Relaxed structures: HgZn2Te3

Shear strain was applied to HgZn2Te3 between [1-100] and [11-20]. The strain is the decrease of the right angle between them, in hundredths of a radian. Indices refer to the conventional cell of the ordered crystal (P3m1). On the cubic axes of the simpler crystal in which Zn and Hg aren't told apart, [11-20] is of the type <110> and [1-100] is of the type <211>. Only the atoms relaxed in the strained cells.

HgZn2Te3 (P3m1), relaxed in HSE06:
{"group": "P3m1", "cell": {"a": 4.442, "c": 10.908}, "sites": [["Hg", "1b", "1/3", "2/3", 0.1625], ["Te", "1a", 0, 0, 0.2637], ["Te", "1b", "1/3", "2/3", 0.9047], ["Te", "1c", "2/3", "1/3", 0.5837], ["Zn", "1a", 0, 0, 0.5071], ["Zn", "1c", "2/3", "1/3", 0.8282]]}

HgZn2Te3 (P3m1), +1.2% shear strain between [1-100] and [11-20], relaxed in HSE06:
6
Lattice="3.8605 2.2442 0 -3.8338 2.1981 0 0 0 10.9076" pbc="T T T"
Hg -1.269 2.226 1.772
Te 0.027 4.44 2.876
Zn 0 0.003 5.531
Te 1.296 2.223 6.367
Zn 1.296 2.229 9.034
Te -1.269 2.206 9.869

HgZn2Te3 (P3m1), +1.2% shear strain between [1-100] and [11-20], relaxed in PBEsol:
6
Lattice="3.8163 2.2186 0 -3.7899 2.1729 0 0 0 10.7832" pbc="T T T"
Hg -1.254 2.198 1.742
Te 0.027 4.387 2.861
Zn 0 0.005 5.478
Te 1.28 2.199 6.295
Zn 1.281 2.205 8.928
Te -1.255 2.181 9.742

HgZn2Te3 (P3m1), +1.2% shear strain between [1-100] and [11-20], relaxed in r2SCAN:
6
Lattice="3.8458 2.2357 0 -3.8192 2.1897 0 0 0 10.8875" pbc="T T T"
Hg -1.264 2.22 1.757
Te 0.027 4.424 2.893
Zn 0 0.003 5.529
Te 1.291 2.215 6.359
Zn 1.291 2.219 9.01
Te -1.264 2.196 9.836

HgZn2Te3 (P3m1), +2.4% shear strain between [1-100] and [11-20], relaxed in HSE06:
6
Lattice="3.8738 2.2673 0 -3.8205 2.175 0 0 0 10.9076" pbc="T T T"
Hg -1.255 2.231 1.772
Te 0.054 4.437 2.876
Zn -0.001 0.006 5.531
Te 1.309 2.226 6.367
Zn 1.309 2.237 9.034
Te -1.256 2.19 9.869

HgZn2Te3 (P3m1), +2.4% shear strain between [1-100] and [11-20], relaxed in PBEsol:
6
Lattice="3.8295 2.2414 0 -3.7768 2.1501 0 0 0 10.7832" pbc="T T T"
Hg -1.238 2.201 1.742
Te 0.055 4.383 2.861
Zn -0.002 0.01 5.478
Te 1.293 2.203 6.295
Zn 1.293 2.213 8.928
Te -1.242 2.165 9.742

HgZn2Te3 (P3m1), +2.4% shear strain between [1-100] and [11-20], relaxed in r2SCAN:
6
Lattice="3.8591 2.2587 0 -3.8059 2.1667 0 0 0 10.8875" pbc="T T T"
Hg -1.25 2.227 1.757
Te 0.054 4.423 2.893
Zn -0.001 0.006 5.529
Te 1.304 2.217 6.359
Zn 1.303 2.225 9.01
Te -1.251 2.178 9.836

HgZn2Te3 (P3m1), +3.6% shear strain between [1-100] and [11-20], relaxed in HSE06:
6
Lattice="3.8871 2.2904 0 -3.8071 2.1519 0 0 0 10.9076" pbc="T T T"
Hg -1.241 2.236 1.772
Te 0.081 4.434 2.876
Zn -0.001 0.009 5.531
Te 1.322 2.228 6.367
Zn 1.322 2.245 9.034
Te -1.242 2.175 9.869

HgZn2Te3 (P3m1), +3.6% shear strain between [1-100] and [11-20], relaxed in PBEsol:
6
Lattice="3.8426 2.2642 0 -3.7636 2.1273 0 0 0 10.7832" pbc="T T T"
Hg -1.221 2.203 1.742
Te 0.084 4.378 2.861
Zn -0.004 0.015 5.478
Te 1.304 2.207 6.295
Zn 1.305 2.222 8.927
Te -1.23 2.15 9.742

HgZn2Te3 (P3m1), +3.6% shear strain between [1-100] and [11-20], relaxed in r2SCAN:
6
Lattice="3.8723 2.2817 0 -3.7927 2.1437 0 0 0 10.8875" pbc="T T T"
Hg -1.235 2.234 1.757
Te 0.082 4.422 2.893
Zn -0.002 0.009 5.529
Te 1.316 2.219 6.359
Zn 1.316 2.231 9.01
Te -1.238 2.162 9.836
